Orthorhombic ScTaC2 from first principles

The starting structure is that of TiB (Pnma), with B replaced by C and Ti replaced by equal parts of Sc and Ta in one ordered arrangement.

How was it computed?
We optimised the atoms and lattice with plane-wave r2SCAN in VASP, keeping the symmetry. For comparison we relaxed it with PBEsol (VASP), the machine-learned potential PET-MAD-S 1.6 and LDA (GPAW).

Computing times, on virtual CPUs of a shared Intel Xeon server
Method | k-points | One run
r2SCAN (VASP) | 11×8×6 | not given
r2SCAN (GPAW) | 11×8×6 | 4.3 min on 8 CPUs
PBEsol (VASP) | 11×8×6 | not given
LDA (GPAW) | 11×8×6 | 2.8 min on 4 CPUs
revTPSS (VASP) | 11×8×6 | not given
PET-MAD-S 1.6 | n/a | under 1 s on 1 CPU
One run is the wall time to compute the 8-atom cell from scratch, at fixed geometry with those k-points, plus any analysis of its bands, orbitals and charges, which differs between methods.

The formation energy's elemental references include diamond-cubic C. The density of states is a broadened average over interpolated bands, and can be 20% or more from the value at the Fermi level itself.

What does the calculation predict?
Property | Method and value
Formation energy (eV/atom) | r2SCAN gives −0.860, PBEsol gives −0.736, PET-MAD-S 1.6 gives −0.820, LDA gives −0.768
Bulk modulus (GPa) | PBEsol gives 248, PET-MAD-S 1.6 gives 211
Density of states within 0.4 eV of E_F (states/eV per atom) | r2SCAN gives 0.13, PBEsol gives 0.16, LDA gives 0.16
Shear modulus (GPa) | PBEsol gives 182, PET-MAD-S 1.6 gives 167

What is known of its stability?
At 0 K, PBEsol finds no imaginary vibration at the zone centre.

Where are the atoms?
{"space_group": "Pmmn (No. 59, origin choice 1)", "abc_angstrom": [3.203, 4.527, 6.477], "angles": [90, 90, 90], "sites": [["C", "2b", 0, 0.5, 0.1442], ["C", "2b", 0.5, 0, 0.3823], ["Sc", "2a", 0, 0, 0.1242], ["Ta", "2a", 0, 0, 0.6275]]}